Relaxed structures: FeCoSi4

Hydrostatic pressure was applied to FeCoSi4. The atoms and the lattice relaxed at each pressure.

FeCoSi4 (R-3m), at 5 GPa, relaxed in PBEsol (GPAW):
{"group": "R-3m", "cell": {"a": 3.748, "c": 18.344}, "sites": [["Co", "3b", 0, 0, 0.5], ["Fe", "3a", 0, 0, 0], ["Si", "6c", 0, 0, 0.1253], ["Si", "6c", 0, 0, 0.375]]}

FeCoSi4 (R-3m), at 10 GPa, relaxed in PBEsol (GPAW):
{"group": "R-3m", "cell": {"a": 3.72, "c": 18.212}, "sites": [["Co", "3b", 0, 0, 0.5], ["Fe", "3a", 0, 0, 0], ["Si", "6c", 0, 0, 0.1253], ["Si", "6c", 0, 0, 0.375]]}

FeCoSi4 (R-3m), at 15 GPa, relaxed in PBEsol (GPAW):
{"group": "R-3m", "cell": {"a": 3.695, "c": 18.086}, "sites": [["Co", "3b", 0, 0, 0.5], ["Fe", "3a", 0, 0, 0], ["Si", "6c", 0, 0, 0.1253], ["Si", "6c", 0, 0, 0.375]]}
